Relaxed structures: MgZnO2

In MgZnO2, every O atom was replaced by S or Se. Each began in the structure of MgZnO2, and the atoms and the lattice relaxed within its symmetry.

MgZnO2 (R3m), relaxed in r2SCAN (our DFT code):
{"group": "R3m", "cell": {"a": 3.225, "c": 31.5}, "sites": [["Mg", "3a", 0, 0, 0.0003], ["Mg", "3a", 0, 0, 0.7506], ["O", "3a", 0, 0, 0.1872], ["O", "3a", 0, 0, 0.437], ["O", "3a", 0, 0, 0.6878], ["O", "3a", 0, 0, 0.9377], ["Zn", "3a", 0, 0, 0.2497], ["Zn", "3a", 0, 0, 0.4996]]}

MgZnS2 (R3m), relaxed in r2SCAN (our DFT code):
{"group": "R3m", "cell": {"a": 3.901, "c": 38.388}, "sites": [["Mg", "3a", 0, 0, 0.0018], ["Mg", "3a", 0, 0, 0.2484], ["S", "3a", 0, 0, 0.0657], ["S", "3a", 0, 0, 0.3122], ["S", "3a", 0, 0, 0.5592], ["S", "3a", 0, 0, 0.8126], ["Zn", "3a", 0, 0, 0.4984], ["Zn", "3a", 0, 0, 0.7518]]}

MgZnS2 (R3m), relaxed in PBEsol (our DFT code):
{"group": "R3m", "cell": {"a": 3.882, "c": 38.291}, "sites": [["Mg", "3a", 0, 0, 0.0021], ["Mg", "3a", 0, 0, 0.2483], ["S", "3a", 0, 0, 0.0661], ["S", "3a", 0, 0, 0.3121], ["S", "3a", 0, 0, 0.5587], ["S", "3a", 0, 0, 0.8125], ["Zn", "3a", 0, 0, 0.4981], ["Zn", "3a", 0, 0, 0.752]]}

MgZnSe2 (R3m), relaxed in r2SCAN (our DFT code):
{"group": "R3m", "cell": {"a": 4.098, "c": 40.356}, "sites": [["Mg", "3a", 0, 0, 0.0018], ["Mg", "3a", 0, 0, 0.2484], ["Se", "3a", 0, 0, 0.0657], ["Se", "3a", 0, 0, 0.3122], ["Se", "3a", 0, 0, 0.5592], ["Se", "3a", 0, 0, 0.8126], ["Zn", "3a", 0, 0, 0.4983], ["Zn", "3a", 0, 0, 0.7518]]}

MgZnSe2 (R3m), relaxed in LDA (VASP):
{"group": "R3m", "cell": {"a": 4.039, "c": 39.907}, "sites": [["Mg", "3a", 0, 0, 0.7516], ["Mg", "3a", 0, 0, 0.9978], ["Se", "3a", 0, 0, 0.1875], ["Se", "3a", 0, 0, 0.4414], ["Se", "3a", 0, 0, 0.6879], ["Se", "3a", 0, 0, 0.9339], ["Zn", "3a", 0, 0, 0.248], ["Zn", "3a", 0, 0, 0.5019]]}
